Relaxed structures: HfGe3O8

One point defect at a time was put into HfGe3O8: O vacancy (site 3 of 3); H interstitial. The perfect cell has 36 atoms. Its lattice was held, and the atoms relaxed.

A neutral O vacancy (site 3 of 3) in HfGe3O8 (C2/m), 36-atom cell, relaxed in r2SCAN:
35
Lattice="-4.4374 -2.9866 4.4793 4.5281 -2.9866 4.5699 0.0454 5.9732 4.5246" pbc="T T T"
Hf -0.025 -0.036 0.054
Ge -2.121 -1.466 2.366
O -1.313 0.037 3.034
O 0.992 -1.59 3.648
O 0.977 1.582 3.607
Ge 0.065 2.967 4.515
Ge 0.093 -2.981 4.558
Hf 0.069 0.003 4.584
O -0.797 1.623 5.4
O -0.927 4.328 5.447
O -0.813 -1.606 5.474
O 3.611 -1.385 5.467
O -3.054 -0.101 5.715
O 1.499 -2.97 5.894
O 1.511 2.983 5.86
O -3.025 -3.026 6.004
O 1.438 0.021 6.103
Ge -2.418 1.635 6.525
Ge -2.208 -1.497 6.721
Ge -2.139 -4.493 6.788
Ge 2.32 -1.477 6.83
Ge 2.34 1.494 6.838
O -1.381 0.059 7.412
O 3.206 2.969 7.583
O -1.314 -2.987 7.719
O 3.178 -0.008 7.754
O -1.288 3.058 7.779
O 0.952 -4.442 8.08
O -3.547 1.367 8.139
O 0.988 -1.583 8.165
O 1.027 1.576 8.203
Hf -0.105 0.008 8.871
Ge 0.072 -3.006 9.022
O -0.778 -1.591 9.959
O -0.727 1.575 10.007

A neutral O vacancy (site 3 of 3) in HfGe3O8 (C2/m), 36-atom cell, relaxed in PBEsol:
35
Lattice="-4.4534 -2.9954 4.4932 4.5373 -2.9954 4.577 0.0419 5.9907 4.5351" pbc="T T T"
Hf -0.04 -0.037 0.066
Ge -2.134 -1.47 2.374
O -1.318 0.037 3.046
O 0.975 1.576 3.615
O 0.986 -1.584 3.655
Ge 0.068 2.976 4.52
Ge 0.093 -2.991 4.566
Hf 0.056 0.002 4.602
O -0.797 1.629 5.407
O -0.816 -1.608 5.486
O 3.618 -1.389 5.476
O -0.935 4.341 5.457
O -3.059 -0.104 5.723
O 1.505 -2.979 5.906
O 1.526 2.991 5.863
O -3.038 -3.041 6.012
O 1.435 0.023 6.11
Ge -2.425 1.643 6.552
Ge -2.224 -1.506 6.735
Ge -2.149 -4.507 6.808
Ge 2.321 -1.477 6.847
Ge 2.343 1.497 6.854
O -1.396 0.066 7.423
O 3.208 2.977 7.607
O -1.325 -2.992 7.737
O 3.182 -0.007 7.767
O -1.301 3.055 7.796
O 0.94 -4.469 8.101
O 0.984 -1.572 8.192
O -3.57 1.385 8.163
O 1.022 1.567 8.226
Hf -0.131 0.01 8.888
Ge 0.07 -3.014 9.042
O -0.773 -1.588 9.988
O -0.726 1.573 10.035

A neutral H interstitial in HfGe3O8 (C2/m), 36-atom cell, relaxed in r2SCAN:
37
Lattice="-4.4374 -2.9866 4.4793 4.5281 -2.9866 4.5699 0.0454 5.9732 4.5246" pbc="T T T"
Hf 0.006 0.012 0.042
O -1.328 -0.002 2.959
O 0.951 -1.597 3.64
O 0.948 1.637 3.644
Ge -0.047 2.999 4.408
Hf 0.037 0.016 4.521
Ge 0.025 -2.975 4.578
O -0.881 -1.582 5.425
O -0.896 1.618 5.389
O -0.899 4.368 5.385
O 3.602 -1.363 5.457
O -3.055 0.031 5.83
O 1.423 -2.995 5.873
O 1.266 3.002 5.933
O -3.057 -2.955 6.058
O 1.402 -0.002 6.07
H 0.561 3.02 6.61
Ge 2.295 -4.479 6.818
Ge 2.264 -1.526 6.774
Ge -2.193 -1.434 6.763
Ge -2.187 1.517 6.757
Ge -2.074 -4.366 6.873
Ge 2.362 1.446 6.851
O -1.296 0.039 7.51
O 3.191 3.005 7.561
O -1.296 -2.917 7.744
O 3.14 -0.025 7.727
O -1.279 2.998 7.682
O -3.497 1.396 8.112
O 0.994 -4.362 8.17
O 1 -1.597 8.163
O 0.99 1.634 8.153
Hf 0.105 0.017 9.029
Ge 0.099 -2.965 9.07
O -0.845 -1.56 9.942
O -0.855 1.6 9.951
O 1.449 0.015 10.597

A neutral H interstitial in HfGe3O8 (C2/m), 36-atom cell, relaxed in PBEsol:
37
Lattice="-4.4534 -2.9954 4.4932 4.5373 -2.9954 4.577 0.0419 5.9907 4.5351" pbc="T T T"
Hf 0 0.012 0.044
O -1.327 0.001 2.965
O 0.953 -1.595 3.657
O 0.954 1.637 3.661
Ge -0.048 3.01 4.418
Hf 0.035 0.017 4.529
Ge 0.021 -2.984 4.593
O -0.889 -1.58 5.429
O -0.902 1.617 5.393
O -0.907 4.387 5.39
O 3.606 -1.371 5.458
O 1.421 -3.005 5.891
O -3.07 0.031 5.851
O 1.254 3.015 5.967
O -3.076 -2.966 6.072
O 1.391 0.003 6.088
H 0.525 3.027 6.649
Ge 2.297 -4.492 6.833
Ge 2.266 -1.527 6.789
Ge -2.202 -1.441 6.781
Ge -2.197 1.519 6.773
Ge -2.092 -4.386 6.884
Ge 2.361 1.457 6.859
O -1.297 0.037 7.527
O 3.201 3.013 7.575
O 3.144 -0.022 7.735
O -1.266 3.006 7.682
O -1.302 -2.928 7.753
O -3.506 1.41 8.145
O 0.995 -4.386 8.197
O 0.997 -1.598 8.188
O 0.989 1.635 8.179
Hf 0.107 0.017 9.044
Ge 0.092 -2.974 9.09
O -0.859 -1.553 9.955
O -0.869 1.592 9.965
O 1.441 0.014 10.62
